Relaxed structures: TiCo2Al5

In TiCo2Al5, a fraction x of the Ti atoms was replaced by Ta. Every composition used one cell of 16 atoms with 2 of these sites, and the atoms and the lattice relaxed.

TiCo2Al5 (P2/m), relaxed in HISS:
{"group": "P2/m", "cell": {"a": 4.503, "b": 5.568, "c": 4.548, "beta": 108.46}, "sites": [["Al", "1b", 0, 0.5, 0], ["Al", "1g", 0.5, 0, 0.5], ["Al", "1h", 0.5, 0.5, 0.5], ["Al", "2k", 0, 0.248, 0.5], ["Co", "2j", 0.5, 0.2485, 0], ["Ti", "1a", 0, 0, 0]]}

TaTiCo4Al10 (C2/m), relaxed in PBEsol:
{"group": "C2/m", "cell": {"a": 9.037, "b": 11.143, "c": 5.393, "beta": 125.61}, "sites": [["Al", "2c", 0, 0, 0.5], ["Al", "2d", 0, 0.5, 0.5], ["Al", "4g", 0, 0.2505, 0], ["Al", "4h", 0, 0.2506, 0.5], ["Al", "8j", 0.2486, 0.3743, 0.4951], ["Co", "8j", 0.2484, 0.1224, 0.9974], ["Ta", "2a", 0, 0, 0], ["Ti", "2b", 0, 0.5, 0]]}

TaTiCo4Al10 (C2/m), relaxed in r2SCAN+rVV10:
{"group": "C2/m", "cell": {"a": 9.023, "b": 11.128, "c": 5.387, "beta": 125.48}, "sites": [["Al", "2c", 0, 0, 0.5], ["Al", "2d", 0, 0.5, 0.5], ["Al", "4g", 0, 0.2506, 0], ["Al", "4h", 0, 0.2506, 0.5], ["Al", "8j", 0.2488, 0.3739, 0.4955], ["Co", "8j", 0.2484, 0.1232, 0.9975], ["Ta", "2a", 0, 0, 0], ["Ti", "2b", 0, 0.5, 0]]}

TaTiCo4Al10 (C2/m), relaxed in HSE06:
{"group": "C2/m", "cell": {"a": 9.041, "b": 11.16, "c": 5.363, "beta": 125.11}, "sites": [["Al", "2c", 0, 0, 0.5], ["Al", "2d", 0, 0.5, 0.5], ["Al", "4g", 0, 0.2508, 0], ["Al", "4h", 0, 0.2509, 0.5], ["Al", "8j", 0.2489, 0.3743, 0.4954], ["Co", "8j", 0.2478, 0.1233, 0.9964], ["Ta", "2a", 0, 0, 0], ["Ti", "2b", 0, 0.5, 0]]}

TaTiCo4Al10 (C2/m), relaxed in HISS:
{"group": "C2/m", "cell": {"a": 9.003, "b": 11.146, "c": 5.339, "beta": 125.22}, "sites": [["Al", "2c", 0, 0, 0.5], ["Al", "2d", 0, 0.5, 0.5], ["Al", "4g", 0, 0.2508, 0], ["Al", "4h", 0, 0.251, 0.5], ["Al", "8j", 0.2491, 0.3741, 0.4955], ["Co", "8j", 0.2475, 0.1238, 0.9961], ["Ta", "2a", 0, 0, 0], ["Ti", "2b", 0, 0.5, 0]]}

TaCo2Al5 (P2/m), relaxed in r2SCAN:
{"group": "P2/m", "cell": {"a": 4.529, "b": 5.582, "c": 4.639, "beta": 107.5}, "sites": [["Al", "1b", 0, 0.5, 0], ["Al", "1g", 0.5, 0, 0.5], ["Al", "1h", 0.5, 0.5, 0.5], ["Al", "2k", 0, 0.2549, 0.5], ["Co", "2j", 0.5, 0.245, 0], ["Ta", "1a", 0, 0, 0]]}

TaCo2Al5 (P2/m), relaxed in PBEsol:
{"group": "P2/m", "cell": {"a": 4.527, "b": 5.581, "c": 4.627, "beta": 107.39}, "sites": [["Al", "1b", 0, 0.5, 0], ["Al", "1g", 0.5, 0, 0.5], ["Al", "1h", 0.5, 0.5, 0.5], ["Al", "2k", 0, 0.2542, 0.5], ["Co", "2j", 0.5, 0.2429, 0], ["Ta", "1a", 0, 0, 0]]}

TaCo2Al5 (P2/m), relaxed in r2SCAN+rVV10:
{"group": "P2/m", "cell": {"a": 4.52, "b": 5.571, "c": 4.629, "beta": 107.46}, "sites": [["Al", "1b", 0, 0.5, 0], ["Al", "1g", 0.5, 0, 0.5], ["Al", "1h", 0.5, 0.5, 0.5], ["Al", "2k", 0, 0.2549, 0.5], ["Co", "2j", 0.5, 0.2451, 0], ["Ta", "1a", 0, 0, 0]]}

TaCo2Al5 (P2/m), relaxed in HSE06:
{"group": "P2/m", "cell": {"a": 4.523, "b": 5.601, "c": 4.622, "beta": 107.42}, "sites": [["Al", "1b", 0, 0.5, 0], ["Al", "1g", 0.5, 0, 0.5], ["Al", "1h", 0.5, 0.5, 0.5], ["Al", "2k", 0, 0.2548, 0.5], ["Co", "2j", 0.5, 0.247, 0], ["Ta", "1a", 0, 0, 0]]}

TaCo2Al5 (P2/m), relaxed in HISS:
{"group": "P2/m", "cell": {"a": 4.497, "b": 5.604, "c": 4.58, "beta": 107.03}, "sites": [["Al", "1b", 0, 0.5, 0], ["Al", "1g", 0.5, 0, 0.5], ["Al", "1h", 0.5, 0.5, 0.5], ["Al", "2k", 0, 0.2552, 0.5], ["Co", "2j", 0.5, 0.2484, 0], ["Ta", "1a", 0, 0, 0]]}
